Relaxed structures: Ta5Mo

One point defect at a time was put into Ta5Mo: Ta vacancy (site 1 of 3); C interstitial; O interstitial. The perfect cell has 24 atoms. Its lattice was held, and the atoms relaxed.

Ta5Mo (P4/mmm), relaxed in PBEsol:
{"group": "P4/mmm", "cell": {"a": 3.242, "c": 9.816}, "sites": [["Mo", "1d", 0.5, 0.5, 0.5], ["Ta", "1a", 0, 0, 0], ["Ta", "2g", 0, 0, 0.3415], ["Ta", "2h", 0.5, 0.5, 0.1674]]}

A neutral Ta vacancy (site 1 of 3) in Ta5Mo (P4/mmm), 24-atom cell, relaxed in r2SCAN:
{"group": "I4/mmm", "cell": {"a": 6.525, "c": 19.811}, "sites": [["Mo", "8f", 0.25, 0.25, 0.25], ["Ta", "2b", 0, 0, 0.5], ["Ta", "4c", 0, 0.5, 0], ["Ta", "4e", 0, 0, 0.1756], ["Ta", "4e", 0, 0, 0.3316], ["Ta", "8g", 0, 0.5, 0.1699], ["Ta", "16m", 0.244, 0.244, 0.0813]]}

A neutral Ta vacancy (site 1 of 3) in Ta5Mo (P4/mmm), 24-atom cell, relaxed in PBEsol:
{"group": "I4/mmm", "cell": {"a": 6.485, "c": 19.632}, "sites": [["Mo", "8f", 0.25, 0.25, 0.25], ["Ta", "2b", 0, 0, 0.5], ["Ta", "4c", 0, 0.5, 0], ["Ta", "4e", 0, 0, 0.1741], ["Ta", "4e", 0, 0, 0.3317], ["Ta", "8g", 0, 0.5, 0.1697], ["Ta", "16m", 0.2454, 0.2454, 0.0814]]}

A neutral C interstitial in Ta5Mo (P4/mmm), 24-atom cell, relaxed in r2SCAN:
{"group": "I4mm", "cell": {"a": 6.525, "c": 19.811}, "sites": [["C", "2a", 0, 0, 0.4157], ["Mo", "8c", 0.2458, 0.2458, 0.7485], ["Ta", "2a", 0, 0, 0.1675], ["Ta", "2a", 0, 0, 0.3135], ["Ta", "2a", 0, 0, 0.5183], ["Ta", "2a", 0, 0, 0.6716], ["Ta", "2a", 0, 0, 0.8301], ["Ta", "2a", 0, 0, 0.9989], ["Ta", "4b", 0, 0.5, 0.0008], ["Ta", "4b", 0, 0.5, 0.1707], ["Ta", "4b", 0, 0.5, 0.3283], ["Ta", "8c", 0.2418, 0.2418, 0.4162], ["Ta", "8c", 0.2434, 0.2434, 0.0852]]}

A neutral C interstitial in Ta5Mo (P4/mmm), 24-atom cell, relaxed in PBEsol:
{"group": "I4mm", "cell": {"a": 6.485, "c": 19.632}, "sites": [["C", "2a", 0, 0, 0.4158], ["Mo", "8c", 0.2454, 0.2454, 0.7485], ["Ta", "2a", 0, 0, 0.1671], ["Ta", "2a", 0, 0, 0.3133], ["Ta", "2a", 0, 0, 0.5187], ["Ta", "2a", 0, 0, 0.6716], ["Ta", "2a", 0, 0, 0.8304], ["Ta", "2a", 0, 0, 0.999], ["Ta", "4b", 0, 0.5, 0.0008], ["Ta", "4b", 0, 0.5, 0.1703], ["Ta", "4b", 0, 0.5, 0.3286], ["Ta", "8c", 0.2424, 0.2424, 0.4161], ["Ta", "8c", 0.2436, 0.2436, 0.0852]]}

A neutral O interstitial in Ta5Mo (P4/mmm), 24-atom cell, relaxed in r2SCAN:
{"group": "Immm", "cell": {"a": 6.525, "b": 6.525, "c": 19.811}, "sites": [["Mo", "8l", 0, 0.25, 0.251], ["O", "2b", 0, 0.5, 0.5], ["Ta", "4e", 0.2041, 0, 0], ["Ta", "4f", 0.2483, 0.5, 0], ["Ta", "8l", 0, 0.251, 0.4176], ["Ta", "8l", 0, 0.258, 0.0869], ["Ta", "8m", 0.2475, 0, 0.3287], ["Ta", "8m", 0.2497, 0.5, 0.3287]]}

A neutral O interstitial in Ta5Mo (P4/mmm), 24-atom cell, relaxed in PBEsol:
{"group": "Immm", "cell": {"a": 6.485, "b": 6.485, "c": 19.632}, "sites": [["Mo", "8l", 0, 0.25, 0.2509], ["O", "2b", 0, 0.5, 0.5], ["Ta", "4e", 0.204, 0, 0], ["Ta", "4f", 0.2479, 0.5, 0], ["Ta", "8l", 0, 0.2505, 0.4173], ["Ta", "8l", 0, 0.258, 0.0872], ["Ta", "8m", 0.2475, 0, 0.3289], ["Ta", "8m", 0.2498, 0.5, 0.3292]]}
